Relaxed structures: InSbSTe2

In InSbSTe2, one Te atom in 14 (next to 3 Sb) was replaced by P, Se or Br. All runs used one cell of 35 atoms, in which the atoms and the lattice relaxed.

InSbSTe2 (R3m), relaxed in r2SCAN+D3(BJ) (our DFT code):
{"group": "R3m", "cell": {"a": 4.134, "c": 29.248}, "sites": [["In", "3a", 0, 0, 0.3908], ["S", "3a", 0, 0, 0.0026], ["Sb", "3a", 0, 0, 0.611], ["Te", "3a", 0, 0, 0.2185], ["Te", "3a", 0, 0, 0.7771]]}

InSbSTe2 (R3m), relaxed in rVV10 (our DFT code):
{"group": "R3m", "cell": {"a": 4.233, "c": 28.99}, "sites": [["In", "3a", 0, 0, 0.3924], ["S", "3a", 0, 0, 0.003], ["Sb", "3a", 0, 0, 0.6091], ["Te", "3a", 0, 0, 0.2153], ["Te", "3a", 0, 0, 0.7803]]}

InSbSTe2 (R3m), relaxed in LDA (CP2K):
{"group": "R3m", "cell": {"a": 4.113, "c": 27.989}, "sites": [["In", "3a", 0, 0, 0.6084], ["S", "3a", 0, 0, 0.9966], ["Sb", "3a", 0, 0, 0.3903], ["Te", "3a", 0, 0, 0.2191], ["Te", "3a", 0, 0, 0.7857]]}

P substituting for Te (next to 3 Sb) in InSbSTe2 (R3m), 1 in 14, relaxed in r2SCAN+D3(BJ) (our DFT code):
{"group": "R3", "cell": {"a": 10.79, "c": 29.54}, "sites": [["In", "3a", 0, 0, 0.1042], ["In", "9b", 0.0461, 0.8089, 0.7703], ["In", "9b", 0.1384, 0.4314, 0.1045], ["P", "3a", 0, 0, 0.9409], ["S", "3a", 0, 0, 0.718], ["S", "9b", 0.0567, 0.8185, 0.3853], ["S", "9b", 0.1421, 0.4252, 0.7186], ["Sb", "3a", 0, 0, 0.3244], ["Sb", "9b", 0.0427, 0.8227, 0.9884], ["Sb", "9b", 0.145, 0.4252, 0.324], ["Te", "3a", 0, 0, 0.4936], ["Te", "9b", 0.0501, 0.8095, 0.1581], ["Te", "9b", 0.0522, 0.8097, 0.5981], ["Te", "9b", 0.142, 0.4256, 0.9317], ["Te", "9b", 0.1451, 0.4332, 0.4938]]}

P substituting for Te (next to 3 Sb) in InSbSTe2 (R3m), 1 in 14, relaxed in rVV10 (our DFT code):
{"group": "R3", "cell": {"a": 11.044, "c": 29.381}, "sites": [["In", "3a", 0, 0, 0.7513], ["In", "9b", 0.0376, 0.2357, 0.4176], ["In", "9b", 0.1414, 0.7127, 0.7526], ["P", "3a", 0, 0, 0.9191], ["S", "3a", 0, 0, 0.1394], ["S", "9b", 0.0505, 0.2423, 0.8049], ["S", "9b", 0.1517, 0.7247, 0.1386], ["Sb", "3a", 0, 0, 0.5341], ["Sb", "9b", 0.0536, 0.2415, 0.2011], ["Sb", "9b", 0.1563, 0.7093, 0.5371], ["Te", "3a", 0, 0, 0.3612], ["Te", "9b", 0.0445, 0.2308, 0.0268], ["Te", "9b", 0.05, 0.241, 0.5948], ["Te", "9b", 0.1429, 0.7173, 0.363], ["Te", "9b", 0.143, 0.719, 0.9285]]}

P substituting for Te (next to 3 Sb) in InSbSTe2 (R3m), 1 in 14, relaxed in LDA (CP2K):
{"group": "R3", "cell": {"a": 10.743, "c": 28.3}, "sites": [["In", "3a", 0, 0, 0.2484], ["In", "9b", 0.046, 0.8077, 0.9138], ["In", "9b", 0.1383, 0.431, 0.2485], ["P", "3a", 0, 0, 0.08], ["S", "3a", 0, 0, 0.8609], ["S", "9b", 0.0527, 0.8152, 0.5286], ["S", "9b", 0.141, 0.4255, 0.862], ["Sb", "3a", 0, 0, 0.4663], ["Sb", "9b", 0.0437, 0.8231, 0.1302], ["Sb", "9b", 0.1453, 0.4262, 0.4657], ["Te", "3a", 0, 0, 0.6398], ["Te", "9b", 0.0496, 0.8096, 0.3048], ["Te", "9b", 0.0525, 0.81, 0.7371], ["Te", "9b", 0.1422, 0.4256, 0.0707], ["Te", "9b", 0.1463, 0.4345, 0.6399]]}

Se substituting for Te (next to 3 Sb) in InSbSTe2 (R3m), 1 in 14, relaxed in r2SCAN+D3(BJ) (our DFT code):
{"group": "R3", "cell": {"a": 10.934, "c": 29.19}, "sites": [["In", "3a", 0, 0, 0.7502], ["In", "9b", 0.0599, 0.2485, 0.4181], ["In", "9b", 0.1383, 0.7129, 0.7528], ["S", "3a", 0, 0, 0.1416], ["S", "9b", 0.0432, 0.2309, 0.8062], ["S", "9b", 0.125, 0.7003, 0.141], ["Sb", "3a", 0, 0, 0.5336], ["Sb", "9b", 0.0511, 0.2359, 0.1992], ["Sb", "9b", 0.15, 0.7148, 0.5321], ["Se", "3a", 0, 0, 0.9188], ["Te", "3a", 0, 0, 0.3694], ["Te", "9b", 0.0462, 0.2383, 0.5912], ["Te", "9b", 0.0468, 0.2384, 0.0345], ["Te", "9b", 0.1409, 0.7092, 0.3624], ["Te", "9b", 0.1462, 0.7179, 0.9248]]}

Se substituting for Te (next to 3 Sb) in InSbSTe2 (R3m), 1 in 14, relaxed in rVV10 (our DFT code):
{"group": "R3", "cell": {"a": 11.186, "c": 28.891}, "sites": [["In", "3a", 0, 0, 0.108], ["In", "9b", 0.0455, 0.8063, 0.7728], ["In", "9b", 0.1417, 0.421, 0.1071], ["S", "3a", 0, 0, 0.7164], ["S", "9b", 0.0386, 0.7969, 0.3832], ["S", "9b", 0.1431, 0.4325, 0.7178], ["Sb", "3a", 0, 0, 0.3221], ["Sb", "9b", 0.0475, 0.8148, 0.9897], ["Sb", "9b", 0.1473, 0.4297, 0.3226], ["Se", "3a", 0, 0, 0.9358], ["Te", "3a", 0, 0, 0.4917], ["Te", "9b", 0.0448, 0.8082, 0.1636], ["Te", "9b", 0.0509, 0.8117, 0.5954], ["Te", "9b", 0.1417, 0.4278, 0.9292], ["Te", "9b", 0.1427, 0.43, 0.494]]}

Se substituting for Te (next to 3 Sb) in InSbSTe2 (R3m), 1 in 14, relaxed in LDA (CP2K):
{"group": "R3", "cell": {"a": 10.867, "c": 27.783}, "sites": [["In", "3a", 0, 0, 0.7504], ["In", "9b", 0.0455, 0.2388, 0.4176], ["In", "9b", 0.1418, 0.7132, 0.7516], ["S", "3a", 0, 0, 0.1397], ["S", "9b", 0.0472, 0.2379, 0.8056], ["S", "9b", 0.14, 0.7117, 0.1397], ["Sb", "3a", 0, 0, 0.5344], ["Sb", "9b", 0.0499, 0.2385, 0.201], ["Sb", "9b", 0.1468, 0.7137, 0.5335], ["Se", "3a", 0, 0, 0.9206], ["Te", "3a", 0, 0, 0.3621], ["Te", "9b", 0.0464, 0.2352, 0.0279], ["Te", "9b", 0.0487, 0.2401, 0.5964], ["Te", "9b", 0.1425, 0.7148, 0.3611], ["Te", "9b", 0.1431, 0.7169, 0.9298]]}

Br substituting for Te (next to 3 Sb) in InSbSTe2 (R3m), 1 in 14, relaxed in r2SCAN+D3(BJ) (our DFT code):
{"group": "R3", "cell": {"a": 11.102, "c": 29.248}, "sites": [["Br", "3a", 0, 0, 0.6371], ["In", "3a", 0, 0, 0.8221], ["In", "9b", 0.0551, 0.8098, 0.4858], ["In", "9b", 0.1428, 0.3993, 0.8221], ["S", "3a", 0, 0, 0.43], ["S", "9b", 0.011, 0.7551, 0.0946], ["S", "9b", 0.1499, 0.4449, 0.4328], ["Sb", "3a", 0, 0, 0.0373], ["Sb", "9b", 0.0474, 0.8142, 0.7072], ["Sb", "9b", 0.1516, 0.4359, 0.04], ["Te", "3a", 0, 0, 0.1912], ["Te", "9b", 0.0338, 0.8053, 0.8789], ["Te", "9b", 0.05, 0.8175, 0.3152], ["Te", "9b", 0.141, 0.4328, 0.6498], ["Te", "9b", 0.1436, 0.4222, 0.2012]]}

Br substituting for Te (next to 3 Sb) in InSbSTe2 (R3m), 1 in 14, relaxed in rVV10 (our DFT code):
{"group": "R3", "cell": {"a": 11.329, "c": 28.967}, "sites": [["Br", "3a", 0, 0, 0.9338], ["In", "3a", 0, 0, 0.7488], ["In", "9b", 0.0683, 0.4751, 0.0813], ["In", "9b", 0.1442, 0.7182, 0.7503], ["S", "3a", 0, 0, 0.1401], ["S", "9b", 0.0382, 0.2232, 0.8061], ["S", "9b", 0.0952, 0.6821, 0.1438], ["Sb", "3a", 0, 0, 0.5352], ["Sb", "9b", 0.0486, 0.2319, 0.2005], ["Sb", "9b", 0.1441, 0.7143, 0.5322], ["Te", "3a", 0, 0, 0.376], ["Te", "9b", 0.0417, 0.2343, 0.592], ["Te", "9b", 0.0529, 0.2443, 0.0319], ["Te", "9b", 0.1385, 0.7013, 0.3569], ["Te", "9b", 0.1502, 0.7162, 0.9271]]}

Br substituting for Te (next to 3 Sb) in InSbSTe2 (R3m), 1 in 14, relaxed in LDA (CP2K):
{"group": "R3", "cell": {"a": 10.991, "c": 28.091}, "sites": [["Br", "3a", 0, 0, 0.0771], ["In", "3a", 0, 0, 0.8922], ["In", "9b", 0.0701, 0.2616, 0.5585], ["In", "9b", 0.1454, 0.7203, 0.8943], ["S", "3a", 0, 0, 0.2819], ["S", "9b", 0.0431, 0.2274, 0.9485], ["S", "9b", 0.1002, 0.6837, 0.286], ["Sb", "3a", 0, 0, 0.6766], ["Sb", "9b", 0.0482, 0.2341, 0.3418], ["Sb", "9b", 0.1432, 0.7137, 0.6756], ["Te", "3a", 0, 0, 0.5166], ["Te", "9b", 0.0412, 0.2339, 0.7356], ["Te", "9b", 0.0541, 0.244, 0.1747], ["Te", "9b", 0.1389, 0.7028, 0.5003], ["Te", "9b", 0.1499, 0.7159, 0.0699]]}
